Relaxed structures: LiPtF6

A uniaxial stress strained LiPtF6 along [0001]. Positive strain is tensile. The atoms and the rest of the lattice relaxed, so that the only stress is the imposed one.

LiPtF6 (R-3), relaxed in revTPSS (VASP):
{"group": "R-3", "cell": {"a": 5.088, "c": 13.633}, "sites": [["F", "18f", 0.0121, 0.6379, 0.7479], ["Li", "3b", 0, 0, 0.5], ["Pt", "3a", 0, 0, 0]]}

LiPtF6 (R-3), relaxed in AM05 (SIESTA):
{"group": "R-3", "cell": {"a": 4.933, "c": 13.494}, "sites": [["F", "18f", 0.0025, 0.3167, 0.0815], ["Li", "3b", 0, 0, 0.5], ["Pt", "3a", 0, 0, 0]]}

LiPtF6 (R-3), -1% uniaxial strain along [0001], relaxed in PBE (VASP):
{"group": "R-3", "cell": {"a": 5.2, "c": 13.541}, "sites": [["F", "18f", 0.0133, 0.3848, 0.7482], ["Li", "3b", 0, 0, 0.5], ["Pt", "3a", 0, 0, 0]]}

LiPtF6 (R-3), -1% uniaxial strain along [0001], relaxed in AM05 (SIESTA):
{"group": "R-3", "cell": {"a": 4.956, "c": 13.356}, "sites": [["F", "18f", 0.0033, 0.6866, 0.0817], ["Li", "3b", 0, 0, 0.5], ["Pt", "3a", 0, 0, 0]]}

LiPtF6 (R-3), -0.5% uniaxial strain along [0001], relaxed in PBE (VASP):
{"group": "R-3", "cell": {"a": 5.189, "c": 13.61}, "sites": [["F", "18f", 0.0131, 0.3843, 0.748], ["Li", "3b", 0, 0, 0.5], ["Pt", "3a", 0, 0, 0]]}

LiPtF6 (R-3), -0.5% uniaxial strain along [0001], relaxed in AM05 (SIESTA):
{"group": "R-3", "cell": {"a": 4.946, "c": 13.423}, "sites": [["F", "18f", 0.0031, 0.3167, 0.0816], ["Li", "3b", 0, 0, 0.5], ["Pt", "3a", 0, 0, 0]]}

LiPtF6 (R-3), +0.5% uniaxial strain along [0001], relaxed in PBE (VASP):
{"group": "R-3", "cell": {"a": 5.166, "c": 13.746}, "sites": [["F", "18f", 0.0128, 0.3831, 0.7476], ["Li", "3b", 0, 0, 0.5], ["Pt", "3a", 0, 0, 0]]}

LiPtF6 (R-3), +0.5% uniaxial strain along [0001], relaxed in AM05 (SIESTA):
{"group": "R-3", "cell": {"a": 4.924, "c": 13.558}, "sites": [["F", "18f", 0.0024, 0.317, 0.0813], ["Li", "3b", 0, 0, 0.5], ["Pt", "3a", 0, 0, 0]]}

LiPtF6 (R-3), +1% uniaxial strain along [0001], relaxed in PBE (VASP) (doubtful):
{"group": "R-3", "cell": {"a": 5.156, "c": 13.815}, "sites": [["F", "18f", 0.0126, 0.3827, 0.7473], ["Li", "3b", 0, 0, 0.5], ["Pt", "3a", 0, 0, 0]]}

LiPtF6 (R-3), +1% uniaxial strain along [0001], relaxed in revTPSS (VASP):
{"group": "R-3", "cell": {"a": 5.07, "c": 13.764}, "sites": [["F", "18f", 0.0118, 0.3735, 0.7475], ["Li", "3b", 0, 0, 0.5], ["Pt", "3a", 0, 0, 0]]}

LiPtF6 (R-3), +1% uniaxial strain along [0001], relaxed in AM05 (SIESTA):
{"group": "R-3", "cell": {"a": 4.915, "c": 13.625}, "sites": [["F", "18f", 0.0024, 0.6852, 0.081], ["Li", "3b", 0, 0, 0.5], ["Pt", "3a", 0, 0, 0]]}

LiPtF6 (R-3), +1% uniaxial strain along [0001], other dimensions held, relaxed in PBE (VASP):
{"group": "R-3", "cell": {"a": 5.177, "c": 13.815}, "sites": [["F", "18f", 0.0128, 0.6277, 0.7473], ["Li", "3b", 0, 0, 0.5], ["Pt", "3a", 0, 0, 0]]}

LiPtF6 (R-3), +1% uniaxial strain along [0001], other dimensions held, relaxed in AM05 (SIESTA):
{"group": "R-3", "cell": {"a": 4.937, "c": 13.625}, "sites": [["F", "18f", 0.0042, 0.6873, 0.081], ["Li", "3b", 0, 0, 0.5], ["Pt", "3a", 0, 0, 0]]}
